Relaxed structures: MoB

Hydrostatic pressure was applied to MoB. The atoms and the lattice relaxed at each pressure.

MoB (Cmcm), at 2.5 GPa, relaxed in r2SCAN (VASP):
{"group": "Cmcm", "cell": {"a": 3.141, "b": 8.484, "c": 3.078}, "sites": [["B", "4c", 0, 0.4403, 0.25], ["Mo", "4c", 0, 0.1446, 0.25]]}

MoB (Cmcm), at 5 GPa, relaxed in r2SCAN (VASP):
{"group": "Cmcm", "cell": {"a": 3.133, "b": 8.464, "c": 3.07}, "sites": [["B", "4c", 0, 0.4403, 0.25], ["Mo", "4c", 0, 0.1447, 0.25]]}

MoB (Cmcm), at 10 GPa, relaxed in r2SCAN (VASP):
{"group": "Cmcm", "cell": {"a": 3.118, "b": 8.425, "c": 3.056}, "sites": [["B", "4c", 0, 0.4402, 0.25], ["Mo", "4c", 0, 0.1449, 0.25]]}

MoB (Cmcm), at 10 GPa, relaxed in PBE (SIESTA):
{"group": "Cmcm", "cell": {"a": 3.123, "b": 8.45, "c": 3.064}, "sites": [["B", "4c", 0, 0.4397, 0.25], ["Mo", "4c", 0, 0.1448, 0.25]]}
